Relaxed structures: SrAgZn2In

Films of SrAgZn2In with (100) faces were cut to different thicknesses. Each has the bulk's composition, and bare surfaces. Indices refer to the conventional cell of the ordered crystal (Imm2). On the tetragonal axes of the simpler crystal in which Zn and Ag aren't told apart, (100) is of the type {100}. The in-plane lattice was held at the bulk's, and all atoms relaxed.

SrAgZn2In (Imm2), relaxed in PBEsol:
{"group": "Imm2", "cell": {"a": 4.312, "b": 4.353, "c": 11.715}, "sites": [["Ag", "2a", 0, 0, 0.6088], ["In", "2b", 0, 0.5, 0.7518], ["Sr", "2a", 0, 0, 0.9989], ["Zn", "2a", 0, 0, 0.3889], ["Zn", "2b", 0, 0.5, 0.2548]]}

The (100) surface of SrAgZn2In (Imm2), 4.3 Å film, relaxed in r2SCAN:
10
Lattice="4.4408 0 0 0 11.5294 0 0 0 15.1706" pbc="T T F"
In 0.003 8.64 6.015
Ag 2.223 10.518 6.134
Zn 2.223 1.49 6.784
Sr 2.223 5.444 6.755
Zn 0.003 2.696 7.337
Zn 2.223 8.461 7.833
Zn 0.003 7.254 8.387
Sr 0.003 11.208 8.415
Ag 0.003 4.753 9.036
In 2.223 2.876 9.155

The (100) surface of SrAgZn2In (Imm2), 4.3 Å film, relaxed in PBEsol:
10
Lattice="4.351 0 0 0 11.7187 0 0 0 15.1706" pbc="T T F"
In 0.003 8.804 6.151
Ag 2.178 10.654 6.22
Zn 2.178 1.457 6.696
Sr 2.178 5.616 6.765
Zn 0.003 2.729 7.235
Zn 2.178 8.589 7.935
Sr 0.003 11.475 8.405
Zn 0.003 7.317 8.474
In 2.178 2.945 9.02
Ag 0.003 4.794 8.95

The (100) surface of SrAgZn2In (Imm2), 6.5 Å film, relaxed in r2SCAN:
15
Lattice="4.4408 0 0 0 11.5294 0 0 0 17.3412" pbc="T T F"
In 0.004 8.606 6.383
Zn 2.224 1.331 6.484
Sr 2.224 5.831 6.542
Ag 2.224 10.262 6.496
Zn 0.004 2.71 6.78
In 2.224 2.934 8.671
Ag 0.004 4.611 8.671
Zn 0.004 7.16 8.671
Zn 2.224 8.529 8.671
Sr 0.004 11.414 8.671
Zn 0.004 2.71 10.561
Sr 2.224 5.831 10.799
Ag 2.224 10.262 10.845
Zn 2.224 1.331 10.857
In 0.004 8.606 10.958

The (100) surface of SrAgZn2In (Imm2), 6.5 Å film, relaxed in PBEsol:
15
Lattice="4.351 0 0 0 11.7187 0 0 0 17.3412" pbc="T T F"
In 0.004 8.757 6.419
Zn 2.179 1.304 6.52
Ag 2.179 10.442 6.527
Sr 2.179 5.964 6.599
Zn 0.004 2.713 6.845
In 2.179 2.991 8.671
Ag 0.004 4.713 8.671
Zn 0.004 7.269 8.671
Zn 2.179 8.701 8.671
Sr 0.004 11.605 8.671
Zn 0.004 2.713 10.496
Sr 2.179 5.964 10.742
Zn 2.179 1.304 10.821
Ag 2.179 10.442 10.814
In 0.004 8.757 10.922

The (100) surface of SrAgZn2In (Imm2), 8.7 Å film, relaxed in r2SCAN:
20
Lattice="4.4408 0 0 0 11.5294 0 0 0 19.5118" pbc="T T F"
In 0.005 8.659 6.44
Zn 2.225 1.51 6.528
Sr 2.225 5.6 6.537
Ag 2.225 10.414 6.506
Zn 0.005 2.811 6.679
Zn 0.005 6.948 8.491
Zn 2.225 8.541 8.504
Sr 0.005 0.065 8.66
Ag 0.005 4.435 8.77
In 2.225 2.828 8.977
In 0.005 8.593 10.535
Ag 2.225 10.2 10.742
Sr 2.225 5.829 10.852
Zn 2.225 1.183 11.021
Zn 0.005 2.776 11.008
Zn 2.225 8.575 12.833
Ag 0.005 4.649 13.006
Zn 0.005 7.275 12.984
Sr 0.005 11.365 12.975
In 2.225 2.894 13.072

The (100) surface of SrAgZn2In (Imm2), 8.7 Å film, relaxed in PBEsol:
20
Lattice="4.351 0 0 0 11.7187 0 0 0 19.5118" pbc="T T F"
In 0.005 8.795 6.505
Zn 2.18 1.424 6.554
Sr 2.18 5.765 6.613
Ag 2.18 10.543 6.584
Zn 0.005 2.842 6.77
Zn 0.005 7.077 8.56
Zn 2.18 8.69 8.58
Sr 0.005 0.064 8.669
Ag 0.005 4.563 8.77
In 2.18 2.899 8.929
In 0.005 8.759 10.583
Ag 2.18 10.422 10.742
Sr 2.18 5.924 10.843
Zn 0.005 2.831 10.932
Zn 2.18 1.217 10.952
Zn 2.18 8.701 12.742
Ag 0.005 4.684 12.928
Sr 0.005 11.624 12.898
In 2.18 2.936 13.006
Zn 0.005 7.283 12.958
